Relaxed structures: VSi5C6

Hydrostatic pressure was applied to VSi5C6. The atoms and the lattice relaxed at each pressure.

VSi5C6 (P-4m2), at 2.5 GPa, relaxed in PBEsol (Quantum ESPRESSO):
{"group": "P-4m2", "cell": {"a": 3.079, "c": 13.143}, "sites": [["C", "2g", 0, 0.5, 0.0879], ["C", "2g", 0, 0.5, 0.4176], ["C", "2g", 0, 0.5, 0.7471], ["Si", "1c", 0.5, 0.5, 0.5], ["Si", "2e", 0, 0, 0.3356], ["Si", "2f", 0.5, 0.5, 0.1691], ["V", "1a", 0, 0, 0]]}

VSi5C6 (P-4m2), at 5 GPa, relaxed in PBEsol (Quantum ESPRESSO):
{"group": "P-4m2", "cell": {"a": 3.068, "c": 13.096}, "sites": [["C", "2g", 0, 0.5, 0.0879], ["C", "2g", 0, 0.5, 0.4176], ["C", "2g", 0, 0.5, 0.7471], ["Si", "1c", 0.5, 0.5, 0.5], ["Si", "2e", 0, 0, 0.3356], ["Si", "2f", 0.5, 0.5, 0.1691], ["V", "1a", 0, 0, 0]]}

VSi5C6 (P-4m2), at 7.5 GPa, relaxed in PBEsol (Quantum ESPRESSO):
{"group": "P-4m2", "cell": {"a": 3.057, "c": 13.051}, "sites": [["C", "2g", 0, 0.5, 0.0879], ["C", "2g", 0, 0.5, 0.4176], ["C", "2g", 0, 0.5, 0.7471], ["Si", "1c", 0.5, 0.5, 0.5], ["Si", "2e", 0, 0, 0.3356], ["Si", "2f", 0.5, 0.5, 0.1691], ["V", "1a", 0, 0, 0]]}

VSi5C6 (P-4m2), at 10 GPa, relaxed in PBEsol (Quantum ESPRESSO):
{"group": "P-4m2", "cell": {"a": 3.047, "c": 13.008}, "sites": [["C", "2g", 0, 0.5, 0.088], ["C", "2g", 0, 0.5, 0.4176], ["C", "2g", 0, 0.5, 0.7471], ["Si", "1c", 0.5, 0.5, 0.5], ["Si", "2e", 0, 0, 0.3356], ["Si", "2f", 0.5, 0.5, 0.1691], ["V", "1a", 0, 0, 0]]}
